Relaxed structures: SnSiGe2

In SnSiGe2, every Sn atom was replaced by Zr, Hf or Pb. Each began in the structure of SnSiGe2, and the atoms and the lattice relaxed within its symmetry.

ZrSiGe2 (P3m1), unstable to distortion according to a learned potential, relaxed in PBEsol (GPAW):
{"group": "P3m1", "cell": {"a": 3.962, "c": 21.341}, "sites": [["Ge", "1a", 0, 0, 0.0314], ["Ge", "1a", 0, 0, 0.5493], ["Ge", "1b", "1/3", "2/3", 0.3672], ["Ge", "1b", "1/3", "2/3", 0.8813], ["Ge", "1c", "2/3", "1/3", 0.1832], ["Ge", "1c", "2/3", "1/3", 0.7327], ["Si", "1a", 0, 0, 0.1444], ["Si", "1b", "1/3", "2/3", 0.9943], ["Si", "1c", "2/3", "1/3", 0.8447], ["Zr", "1a", 0, 0, 0.6719], ["Zr", "1b", "1/3", "2/3", 0.4905], ["Zr", "1c", "2/3", "1/3", 0.3108]]}

HfSiGe2 (P3m1), unstable to distortion according to a learned potential, relaxed in PBEsol (GPAW):
{"group": "P3m1", "cell": {"a": 3.981, "c": 21.112}, "sites": [["Ge", "1a", 0, 0, 0.0317], ["Ge", "1a", 0, 0, 0.5482], ["Ge", "1b", "1/3", "2/3", 0.3672], ["Ge", "1b", "1/3", "2/3", 0.8804], ["Ge", "1c", "2/3", "1/3", 0.1846], ["Ge", "1c", "2/3", "1/3", 0.7303], ["Hf", "1a", 0, 0, 0.6716], ["Hf", "1b", "1/3", "2/3", 0.4911], ["Hf", "1c", "2/3", "1/3", 0.3123], ["Si", "1a", 0, 0, 0.146], ["Si", "1b", "1/3", "2/3", 0.9946], ["Si", "1c", "2/3", "1/3", 0.8436]]}

PbSiGe2 (P3m1), relaxed in PBEsol (GPAW):
{"group": "P3m1", "cell": {"a": 4.164, "c": 20.851}, "sites": [["Ge", "1a", 0, 0, 0.0301], ["Ge", "1a", 0, 0, 0.5479], ["Ge", "1b", "1/3", "2/3", 0.3646], ["Ge", "1b", "1/3", "2/3", 0.8795], ["Ge", "1c", "2/3", "1/3", 0.1798], ["Ge", "1c", "2/3", "1/3", 0.7303], ["Pb", "1a", 0, 0, 0.6772], ["Pb", "1b", "1/3", "2/3", 0.4939], ["Pb", "1c", "2/3", "1/3", 0.311], ["Si", "1a", 0, 0, 0.1463], ["Si", "1b", "1/3", "2/3", 0.9958], ["Si", "1c", "2/3", "1/3", 0.8453]]}

PbSiGe2 (P3m1), held on the lattice of SnSiGe2, relaxed in PBEsol (GPAW):
{"group": "P3m1", "cell": {"a": 4.128, "c": 20.223}, "sites": [["Ge", "1a", 0, 0, 0.0292], ["Ge", "1a", 0, 0, 0.5474], ["Ge", "1b", "1/3", "2/3", 0.3637], ["Ge", "1b", "1/3", "2/3", 0.8794], ["Ge", "1c", "2/3", "1/3", 0.1783], ["Ge", "1c", "2/3", "1/3", 0.7301], ["Pb", "1a", 0, 0, 0.6777], ["Pb", "1b", "1/3", "2/3", 0.4939], ["Pb", "1c", "2/3", "1/3", 0.3106], ["Si", "1a", 0, 0, 0.1471], ["Si", "1b", "1/3", "2/3", 0.9973], ["Si", "1c", "2/3", "1/3", 0.847]]}
